Relaxed structures: Pb4SnSe5

One point defect at a time was put into Pb4SnSe5: Se vacancy (site 2 of 3); Se-on-Pb antisite (site 1 of 2); Sn-on-Pb antisite (site 2 of 2). The perfect cell has 30 atoms. Its lattice was held, and the atoms relaxed.

Pb4SnSe5 (C2/m), relaxed in r2SCAN:
{"group": "C2/m", "cell": {"a": 7.529, "b": 4.347, "c": 17.931, "beta": 98.05}, "sites": [["Pb", "4i", 0.1009, 0, 0.303], ["Pb", "4i", 0.2002, 0.5, 0.101], ["Se", "2a", 0, 0, 0], ["Se", "4i", 0.0993, 0.5, 0.7979], ["Se", "4i", 0.1984, 0, 0.5954], ["Sn", "2d", 0, 0.5, 0.5]]}

Pb4SnSe5 (C2/m), relaxed in r2SCAN+rVV10:
{"group": "C2/m", "cell": {"a": 7.482, "b": 4.32, "c": 17.82, "beta": 98.05}, "sites": [["Pb", "4i", 0.1009, 0, 0.3031], ["Pb", "4i", 0.2002, 0.5, 0.101], ["Se", "2a", 0, 0, 0], ["Se", "4i", 0.0993, 0.5, 0.7979], ["Se", "4i", 0.1984, 0, 0.5953], ["Sn", "2d", 0, 0.5, 0.5]]}

A neutral Se vacancy (site 2 of 3) in Pb4SnSe5 (C2/m), 30-atom cell, relaxed in r2SCAN:
{"group": "C2/m", "cell": {"a": 7.529, "b": 13.04, "c": 17.931, "beta": 98.05}, "sites": [["Pb", "4i", 0.0996, 0.5, 0.2994], ["Pb", "4i", 0.2101, 0, 0.0966], ["Pb", "8j", 0.1011, 0.1663, 0.3016], ["Pb", "8j", 0.1942, 0.3381, 0.097], ["Se", "4g", 0, 0.1668, 0], ["Se", "4i", 0.0972, 0, 0.8015], ["Se", "4i", 0.199, 0.5, 0.597], ["Se", "8j", 0.1027, 0.3316, 0.8019], ["Se", "8j", 0.1988, 0.1668, 0.5963], ["Sn", "2c", 0, 0, 0.5], ["Sn", "4h", 0, 0.3327, 0.5]]}

A neutral Se vacancy (site 2 of 3) in Pb4SnSe5 (C2/m), 30-atom cell, relaxed in PBEsol:
{"group": "C2/m", "cell": {"a": 7.432, "b": 12.872, "c": 17.71, "beta": 98.04}, "sites": [["Pb", "4i", 0.0994, 0.5, 0.2991], ["Pb", "4i", 0.2108, 0, 0.0963], ["Pb", "8j", 0.1011, 0.1665, 0.3018], ["Pb", "8j", 0.1937, 0.3386, 0.0967], ["Se", "4g", 0, 0.1668, 0], ["Se", "4i", 0.096, 0, 0.8017], ["Se", "4i", 0.198, 0.5, 0.5967], ["Se", "8j", 0.1036, 0.3308, 0.8022], ["Se", "8j", 0.1993, 0.1665, 0.5962], ["Sn", "2c", 0, 0, 0.5], ["Sn", "4h", 0, 0.3329, 0.5]]}

A neutral Se-on-Pb antisite (site 1 of 2) in Pb4SnSe5 (C2/m), 30-atom cell, relaxed in r2SCAN:
30
Lattice="-6.5199 3.7643 0 0 7.5285 0 2.1733 -1.2548 -17.7548" pbc="T T T"
Pb 0.098 2.492 -17.725
Pb -2.109 6.198 -17.725
Se -0.035 0.02 -16.012
Se -2.049 3.876 -15.921
Se -4.381 7.365 -15.921
Pb -2.109 1.218 -14.321
Pb -4.296 4.977 -14.277
Pb 0.062 4.996 -14.277
Se -0.058 2.516 -12.408
Se -2.208 6.32 -12.408
Se -4.341 2.506 -12.257
Pb 0.035 -0.02 -10.676
Pb -2.159 3.753 -10.694
Pb -4.33 7.522 -10.694
Se -2.277 1.315 -8.793
Se -4.425 5.001 -8.741
Se -0.024 5.096 -8.741
Pb -4.327 2.498 -7.103
Pb -0.005 2.497 -7.079
Pb -2.165 6.284 -7.079
Se -0.189 0.109 -5.187
Se -2.207 3.884 -5.152
Se -4.467 7.498 -5.152
Sn -0.014 4.881 -3.551
Sn -4.234 5.1 -3.551
Sn -2.03 1.172 -3.52
Se -0.018 2.657 -1.941
Se -2.31 6.216 -1.941
Se -4.589 2.65 -1.847
Se -6.21 3.585 -0.502

A neutral Se-on-Pb antisite (site 1 of 2) in Pb4SnSe5 (C2/m), 30-atom cell, relaxed in PBEsol:
30
Lattice="-6.4362 3.716 0 0 7.4319 0 2.1454 -1.2387 -17.5355" pbc="T T T"
Pb 0.06 2.468 -17.524
Pb -2.107 6.147 -17.524
Se 0.037 -0.021 -15.866
Se -2.058 3.773 -15.771
Se -4.296 7.328 -15.771
Pb -2.084 1.203 -14.147
Pb -4.261 4.923 -14.11
Pb 0.042 4.945 -14.11
Se -0.026 2.475 -12.271
Se -2.157 6.217 -12.271
Se -4.265 2.463 -12.183
Pb 0.029 -0.016 -10.551
Pb -2.136 3.714 -10.553
Pb -4.284 7.425 -10.553
Se -2.206 1.273 -8.689
Se -4.34 4.942 -8.664
Se -0.013 5.003 -8.664
Pb -4.279 2.47 -6.994
Pb -0.011 2.476 -6.974
Pb -2.15 6.204 -6.974
Se -0.143 0.083 -5.115
Se -2.175 3.778 -5.097
Se -4.359 7.426 -5.097
Sn -2.061 1.19 -3.489
Sn -0.042 4.86 -3.471
Sn -4.23 5.039 -3.471
Se -0.006 2.57 -1.883
Se -2.228 6.152 -1.883
Se -4.54 2.621 -1.73
Se -6.217 3.589 -0.4

A neutral Sn-on-Pb antisite (site 2 of 2) in Pb4SnSe5 (C2/m), 30-atom cell, relaxed in r2SCAN:
30
Lattice="-6.5199 3.7643 0 0 7.5285 0 2.1733 -1.2548 -17.7548" pbc="T T T"
Se -0.031 0.018 -15.988
Se -2.174 3.728 -15.988
Se -4.316 7.547 -15.988
Sn -2.172 1.254 -14.221
Pb -4.345 5.018 -14.222
Pb 0.001 5.018 -14.222
Se -4.316 2.492 -12.456
Se -0.031 2.491 -12.457
Se -2.173 6.31 -12.457
Pb 0.005 -0.003 -10.653
Pb -2.174 3.771 -10.652
Pb -4.353 7.526 -10.652
Se -2.173 1.255 -8.863
Se -4.346 5.019 -8.848
Se 0 5.019 -8.848
Pb -4.346 2.509 -7.054
Pb -0.002 2.509 -7.054
Pb -2.174 6.276 -7.054
Se 0.001 0 -5.244
Se -2.173 3.766 -5.244
Se -4.347 7.527 -5.244
Sn -2.175 1.256 -3.545
Sn -4.348 5.019 -3.545
Sn 0 5.02 -3.545
Se 0 2.509 -1.85
Se -2.173 6.274 -1.85
Se -4.346 2.509 -1.837
Pb -0.005 0.003 -0.035
Pb -2.167 3.767 -0.036
Pb -4.346 7.521 -0.036

A neutral Sn-on-Pb antisite (site 2 of 2) in Pb4SnSe5 (C2/m), 30-atom cell, relaxed in PBEsol:
30
Lattice="-6.4362 3.716 0 0 7.4319 0 2.1454 -1.2387 -17.5355" pbc="T T T"
Se -0.036 0.021 -15.791
Se -2.145 3.677 -15.79
Se -4.257 7.451 -15.79
Sn -2.144 1.238 -14.047
Pb -4.291 4.953 -14.047
Pb 0.002 4.955 -14.047
Se -4.255 2.457 -12.305
Se -0.036 2.458 -12.306
Se -2.147 6.234 -12.306
Pb 0.011 -0.006 -10.523
Pb -2.145 3.731 -10.521
Pb -4.304 7.425 -10.521
Se -2.145 1.238 -8.756
Se -4.29 4.954 -8.735
Se 0.001 4.954 -8.735
Pb -4.287 2.475 -6.965
Pb -0.005 2.475 -6.965
Pb -2.146 6.199 -6.965
Se 0.003 -0.002 -5.174
Se -2.143 3.718 -5.174
Se -4.292 7.429 -5.174
Sn -2.15 1.241 -3.501
Sn -4.291 4.95 -3.5
Sn 0.003 4.957 -3.5
Se -4.292 2.478 -1.815
Se -0.001 2.478 -1.833
Se -2.146 6.194 -1.833
Pb -0.011 0.007 -0.035
Pb -2.133 3.724 -0.038
Pb -4.291 7.417 -0.038

A neutral Sn-on-Pb antisite (site 2 of 2) in Pb4SnSe5 (C2/m), 30-atom cell, relaxed in r2SCAN+rVV10:
30
Lattice="-6.4796 3.741 0 0 7.482 0 2.1599 -1.247 -17.6443" pbc="T T T"
Se -0.032 0.018 -15.888
Se -2.16 3.704 -15.888
Se -4.288 7.501 -15.888
Sn -2.158 1.246 -14.133
Pb -4.319 4.988 -14.134
Pb 0.001 4.987 -14.134
Se -4.288 2.476 -12.379
Se -0.032 2.475 -12.38
Se -2.16 6.272 -12.38
Pb 0.007 -0.004 -10.587
Pb -2.161 3.75 -10.586
Pb -4.328 7.478 -10.586
Se -2.16 1.247 -8.808
Se -4.319 4.988 -8.792
Se 0 4.988 -8.792
Pb -4.318 2.493 -7.009
Pb -0.003 2.493 -7.01
Pb -2.16 6.238 -7.01
Se 0.001 -0.001 -5.211
Se -2.159 3.742 -5.211
Se -4.321 7.481 -5.211
Sn -2.162 1.248 -3.522
Sn -4.321 4.987 -3.523
Sn 0.001 4.99 -3.523
Se -4.319 2.494 -1.825
Se 0 2.494 -1.84
Se -2.16 6.235 -1.84
Pb -0.008 0.004 -0.036
Pb -2.152 3.745 -0.036
Pb -4.319 7.473 -0.036
